Relaxed structures: CoPdZn2

Films of CoPdZn2 with (110) faces were cut to different thicknesses. Each has the bulk's composition, and bare surfaces. The in-plane lattice was held at the bulk's, and all atoms relaxed.

CoPdZn2 (P4/mmm), relaxed in PBEsol (Quantum ESPRESSO):
{"group": "P4/mmm", "cell": {"a": 2.91, "c": 5.865}, "sites": [["Co", "1a", 0, 0, 0], ["Pd", "1b", 0, 0, 0.5], ["Zn", "2h", 0.5, 0.5, 0.2288]]}

The (110) surface of CoPdZn2 (P4/mmm), 4.1 Å film, spin-polarized, relaxed in r2SCAN (VASP):
8
Lattice="5.9065 0 0 0 4.1414 0 0 0 15.0585" pbc="T T F"
Zn 1.511 0 6.191
Zn 4.396 0 6.191
Pd 2.953 2.071 6.57
Co 0 2.071 6.924
Co 0 0 8.135
Pd 2.953 0 8.489
Zn 1.511 2.071 8.868
Zn 4.396 2.071 8.868

The (110) surface of CoPdZn2 (P4/mmm), 4.1 Å film, spin-polarized, relaxed in PBEsol (Quantum ESPRESSO):
8
Lattice="5.8652 0 0 0 4.116 0 0 0 15.0585" pbc="T T F"
Zn 1.471 0 6.203
Zn 4.395 0 6.203
Pd 2.933 2.058 6.59
Co 0 2.058 6.957
Co 0 0 8.102
Pd 2.933 0 8.468
Zn 1.471 2.058 8.856
Zn 4.395 2.058 8.856

The (110) surface of CoPdZn2 (P4/mmm), 6.2 Å film, spin-polarized, relaxed in r2SCAN (VASP):
12
Lattice="5.9065 0 0 0 4.1414 0 0 0 17.117" pbc="T T F"
Zn 1.395 0 6.383
Zn 4.512 0 6.383
Pd 2.953 2.071 6.455
Co 0 2.071 6.654
Co 0 0 8.558
Pd 2.953 0 8.558
Zn 1.479 2.071 8.558
Zn 4.427 2.071 8.558
Co 0 2.071 10.463
Zn 1.395 0 10.734
Zn 4.512 0 10.734
Pd 2.953 2.071 10.662

The (110) surface of CoPdZn2 (P4/mmm), 6.2 Å film, spin-polarized, relaxed in PBEsol (Quantum ESPRESSO):
12
Lattice="5.8652 0 0 0 4.116 0 0 0 17.117" pbc="T T F"
Zn 1.369 0 6.397
Zn 4.496 0 6.397
Pd 2.933 2.058 6.477
Co 0 2.058 6.683
Co 0 0 8.558
Pd 2.933 0 8.558
Zn 1.444 2.058 8.558
Zn 4.422 2.058 8.558
Co 0 2.058 10.434
Pd 2.933 2.058 10.64
Zn 1.369 0 10.72
Zn 4.496 0 10.72

The (110) surface of CoPdZn2 (P4/mmm), 8.2 Å film, spin-polarized, relaxed in r2SCAN (VASP):
16
Lattice="5.9065 0 0 0 4.1414 0 0 0 19.1755" pbc="T T F"
Zn 1.545 0 6.084
Zn 4.361 0 6.084
Pd 2.953 2.071 6.541
Co 0 2.071 6.652
Co 0 0 7.994
Pd 2.953 0 8.452
Zn 1.351 2.071 8.726
Zn 4.555 2.071 8.726
Zn 1.351 0 10.449
Zn 4.555 0 10.449
Pd 2.953 2.071 10.724
Co 0 2.071 11.181
Co 0 0 12.523
Pd 2.953 0 12.634
Zn 1.545 2.071 13.092
Zn 4.361 2.071 13.092

The (110) surface of CoPdZn2 (P4/mmm), 8.2 Å film, spin-polarized, relaxed in PBEsol (Quantum ESPRESSO):
16
Lattice="5.8652 0 0 0 4.116 0 0 0 19.1755" pbc="T T F"
Zn 1.44 0 6.163
Zn 4.426 0 6.163
Pd 2.933 2.058 6.551
Co 0 2.058 6.779
Co 0 0 8.135
Pd 2.933 0 8.422
Zn 1.363 2.058 8.749
Zn 4.502 2.058 8.749
Zn 1.363 0 10.427
Zn 4.502 0 10.427
Pd 2.933 2.058 10.753
Co 0 2.058 11.04
Co 0 0 12.397
Pd 2.933 0 12.625
Zn 1.44 2.058 13.013
Zn 4.426 2.058 13.013
